CuInV2O6 (P4/mmm)

The starting structure is that of PbTiO3 (Pm-3m), with Ti replaced by V and Pb replaced by equal parts of Cu and In in one ordered arrangement.

How was it computed?
We optimised the atoms and lattice with plane-wave PBEsol in VASP, keeping the symmetry. For comparison we relaxed it with the machine-learned potential PET-OMat-S.

Computing times, on virtual CPUs of a shared server
Method | k-points | One run
PBEsol (VASP) | 8×8×4 | 4.3 min on 8 CPUs
PET-OMat-S | n/a | under 1 s on 1 CPU
One run is the wall time to compute the 10-atom cell from scratch, at fixed geometry with those k-points, plus any analysis of its bands, orbitals and charges, which differs between methods.

A machine-learned potential finds that this structure, once disturbed, distorts and gains at least 276 meV per atom. The density of states is a broadened average over interpolated bands, and can be 20% or more from the value at the Fermi level itself. PBEsol often misses the gap of magnetic compounds like this one. The spins were started parallel, and another order may lie lower. The k-mesh alone can make changes of about 3% in the density of states, so its trend here is hardly resolved.

Where are the atoms?
The crystal is tetragonal (P4/mmm). Its primitive cell in extended XYZ format, in Å:
10
Lattice="3.7242 0 0 0 3.7242 0 0 0 7.5645" pbc="T T T"
O 0 1.862 1.87
O 1.862 0 1.87
O 1.862 1.862 0
O 0 1.862 5.695
O 1.862 0 5.695
O 1.862 1.862 3.782
V 1.862 1.862 1.81
V 1.862 1.862 5.755
Cu 0 0 0
In 0 0 3.782

What does the calculation predict?
Property | PBEsol | PET-OMat-S
Formation energy (eV/atom) | −1.651 | n/a
Spin moment per atom (μB) | 0.05 | n/a
Volume per atom (Å³) | 10.49 | 11.27
Density of states at E_F (states/eV per atom) | 0.40 | n/a

It has no band gap in PBEsol. With 11×11×6 k-points in place of 8×8×4, PBEsol gives a spin moment per atom of 0.00 μB.

What is known of its stability?
At 0 K, PET-OMat-S finds it unstable, with imaginary vibration at the zone centre (down to 185i cm⁻¹).